ZnInMnO4 (Imma)

The starting structure is that of ZnFeGaO4 (Imma), with Fe replaced by Mn, and Ga replaced by In.

VASP relaxed the atoms and the lattice in PBE+U, with PBE PAW potentials (O, Mn_pv, Zn, In_d), a 520 eV cutoff, Gaussian smearing of 0.05 eV, U = 3.9 eV on Mn d and 5×5×5 k-points along the computed cell's own vectors. r2SCAN was run once at that geometry, with no U, from the same starting spins. The spins are collinear and spin–orbit coupling is left out, so no moment has an orbital part. An atom's moment is the part within a sphere round it, so the atoms' moments needn't add up to the cell's. In a test, such moments on V to Ni lay typically 0.2 to 0.4 μB from measured ordered moments. In a test, a search of spin orders like the one below ended with antiparallel spins for three in four known antiferromagnets, and with parallel ones for seven in eight ferromagnets.

Computing times, on virtual CPUs of a shared server
Method | k-points | Work | Runs | Total CPU time
PBE+U (VASP) | 5×5×5 | 1 cell of 14 atoms, relaxed | 7 | 3.6 h
r2SCAN (VASP) | 5×5×5 | 1 cell of 14 atoms, fixed geometry | 1 | 36 min
A total includes any relaxation, mostly from another method's geometry, and further runs for band edges, spin states, other properties or references, whose cells and meshes can differ.

The PBE+U formation energy is against the pure elements, each relaxed by the same method but with no U on Mn. It includes the fitted corrections of Wang et al. (2021) that the Materials Project uses: −0.687 eV for each O and −1.668 eV for each Mn. In a test on known compounds, such values lay typically 0.05 eV per atom from measured enthalpies, and over 0.18 in one case of ten. It doesn't show whether the crystal is stable against other compounds.

Net spin moment of the 14-atom cell: PBE+U gives 0.00 μB, r2SCAN gives 0.00 μB
Formation energy: PBE+U gives −1.897 eV/atom
Volume: PBE+U gives 12.33 Å³ per atom

In PBE+U the state given has antiparallel spins that cancel, and a gap at the computed k-points. Its spins started with sizes of 5 μB on Mn. The crystal was first relaxed from a start with parallel spins, and two other patterns of signs were then tried at that geometry. The lower lay 24 meV per atom of Mn below the first state, so it was relaxed in its turn and is the one given. The first had parallel spins, with a net moment of 8.00 μB for this cell. An order that wasn't tried may lie lower. The relaxation kept the symmetry of the atoms and their starting spins. Any distortions of under 0.02 Å were then averaged out.

The crystal is orthorhombic (Imma). Its 14-atom cell in POSCAR format:
ZnInMnO4
1.0
-3.1281 2.9993 4.5986
3.1281 -2.9993 4.5986
3.1281 2.9993 -4.5986
O Mn Zn In
8 2 2 2
Direct
0.2539 0.7192 0.9653
0.2539 0.2886 0.5347
0.7461 0.2808 0.0347
0.7461 0.7114 0.4653
0.2506 0.7442 0.5064
0.7378 0.7442 0.9936
0.7494 0.2558 0.4936
0.2622 0.2558 0.0064
0.5 0.5 0
0 0.5 0.5
0.1267 0.8767 0.25
0.8733 0.1233 0.75
0.5 0.5 0.5
0.5 0 0

Spin moments in μB, in the same order of atoms:
PBE+U: 0.00 0.00 0.00 0.00 −0.03 0.03 −0.03 0.03 3.90 −3.90 0.00 0.00 0.00 0.00
r2SCAN: 0.00 0.00 0.00 0.00 −0.04 0.04 −0.04 0.04 3.77 −3.77 0.00 0.00 0.00 0.00